Relaxed structures: CoSnO3

In CoSnO3, every Co atom was replaced by Mg, Zn or Cd. Each began in the structure of CoSnO3, and the atoms and the lattice relaxed within its symmetry.

CdSnO3 (R-3), held on the lattice of CoSnO3, relaxed in PBEsol (GPAW):
{"group": "R-3", "cell": {"a": 5.287, "c": 13.894}, "sites": [["Cd", "6c", 0, 0, 0.3733], ["O", "18f", 0.0231, 0.3915, 0.418], ["Sn", "6c", 0, 0, 0.1516]]}
